Relaxed structures: InGa5P6

In InGa5P6, one Ga atom in 10 (site 3 of 3) was replaced by Si, Zn or Cd. All runs used one cell of 24 atoms, in which the atoms and the lattice relaxed.

Si substituting for Ga (site 3 of 3) in InGa5P6 (Pmm2), 1 in 10, relaxed in PBEsol (VASP):
24
Lattice="-3.9039 0.0001 -5.4009 3.9039 0.0001 -5.4009 0 -11.8228 0.0005" pbc="T T T"
Ga 0.002 -9.911 -10.792
Ga -1.952 -7.977 -8.087
P 0.054 -3.8 -6.856
P -0.003 -8.015 -6.772
P -0.005 -0.007 -6.76
Ga -0.002 -9.911 -5.391
In 0.02 -5.893 -5.415
In 3.884 -5.893 -5.415
Ga 0.028 -1.931 -5.416
Ga 3.876 -1.931 -5.416
P -1.952 -9.893 -4.055
P 1.952 -9.891 -4.068
P -1.952 -2 -4.069
P 1.952 -1.936 -4.075
P 1.952 -5.918 -3.849
P -1.952 -5.829 -3.837
Ga -1.952 -7.957 -2.702
Ga 1.952 -3.859 -2.722
Si -1.952 -3.842 -2.724
Ga -1.952 -0.013 -2.706
Ga 1.952 0.001 -2.7
P -0.054 -3.8 -1.455
P 0.003 -8.015 -1.371
P 0.005 -0.007 -1.359

Zn substituting for Ga (site 3 of 3) in InGa5P6 (Pmm2), 1 in 10, relaxed in PBEsol (VASP):
24
Lattice="-3.8818 -0.0059 -5.4809 3.8818 -0.0059 -5.4809 0 -11.7335 -0.0125" pbc="T T T"
Ga -1.941 -3.837 -8.18
Zn 1.941 -3.844 -8.218
P 0.006 -7.952 -6.902
P 0.012 -3.78 -6.892
P 0.004 -0.013 -6.877
Ga 0.002 -9.841 -5.516
In -3.86 -5.854 -5.491
In -0.022 -5.854 -5.491
Ga -3.859 -1.924 -5.485
Ga -0.022 -1.924 -5.485
P -1.941 -9.817 -4.157
P 1.941 -9.812 -4.15
P -1.941 -1.941 -4.113
P 1.941 -1.938 -4.141
P -1.941 -5.862 -3.895
P 1.941 -5.857 -3.926
Ga -1.941 -7.903 -2.783
Ga 1.941 -7.897 -2.754
Ga -1.941 -0.02 -2.78
Ga 1.941 -0.015 -2.76
P -0.006 -7.946 -1.421
P -0.012 -3.774 -1.411
P -0.004 -0.007 -1.396
Ga -0.002 -9.836 -0.035

Cd substituting for Ga (site 3 of 3) in InGa5P6 (Pmm2), 1 in 10, relaxed in PBEsol (VASP):
24
Lattice="-3.9118 -0.0056 -5.5076 3.9118 -0.0056 -5.5076 0 -11.823 -0.0117" pbc="T T T"
Ga -1.956 -3.86 -8.227
P 0.009 -11.82 -6.937
P 0.01 -8.031 -6.95
P -0.087 -3.81 -6.835
Ga 0.004 -9.917 -5.543
In -3.902 -5.939 -5.515
In -0.01 -5.939 -5.515
Ga -3.895 -1.897 -5.508
Ga -0.016 -1.897 -5.508
P -1.956 -9.895 -4.198
P 1.956 -9.884 -4.176
P 1.956 -1.943 -4.158
P -1.956 -1.822 -4.183
P -1.956 -6.041 -3.968
P 1.956 -5.901 -3.941
Ga -1.956 -11.791 -2.798
Ga -1.956 -8.024 -2.791
Ga 1.956 -7.959 -2.768
Cd -1.956 -3.869 -2.76
Ga 1.956 -0.004 -2.773
P -0.009 -11.815 -1.43
P -0.01 -8.025 -1.442
P 0.087 -3.804 -1.328
Ga -0.004 -9.911 -0.036
